Relaxed structures: HfZrTiSe6

Sheets with different numbers of (0001) layers were taken from layered HfZrTiSe6, stacked as in the bulk. Each sheet stands free in vacuum, and its atoms and in-plane lattice relaxed.

A sheet of HfZrTiSe6 (P312), 1 layer, relaxed in PBE+D3(BJ) (GPAW):
9
Lattice="6.342 0 0 -3.171 5.4924 0 0 0 16.1571" pbc="T T F"
Se 2.139 0.066 6.498
Se 5.215 1.82 6.498
Se 2.158 3.607 6.498
Hf 0 0 8.079
Ti 3.171 1.831 8.079
Zr 0 3.662 8.079
Se 4.203 0.066 9.659
Se 1.127 1.82 9.659
Se 4.184 3.607 9.659

A sheet of HfZrTiSe6 (P312), 2 layers, relaxed in PBE+D3(BJ) (GPAW):
18
Lattice="6.3302 0 0 -3.1651 5.4822 0 0 0 22.1352" pbc="T T F"
Se 2.14 0.074 6.476
Se 5.196 1.817 6.476
Se 2.159 3.592 6.476
Hf 0 0 8.041
Zr 0 3.655 8.043
Ti 3.165 1.827 8.1
Se 4.2 0.057 9.639
Se 1.115 1.817 9.639
Se 4.181 3.609 9.639
Se 2.131 0.057 12.497
Se 5.216 1.817 12.497
Se 2.149 3.609 12.497
Ti 3.165 1.827 14.035
Hf 0 0 14.095
Zr 0 3.655 14.092
Se 4.19 0.074 15.659
Se 1.134 1.817 15.659
Se 4.172 3.592 15.659
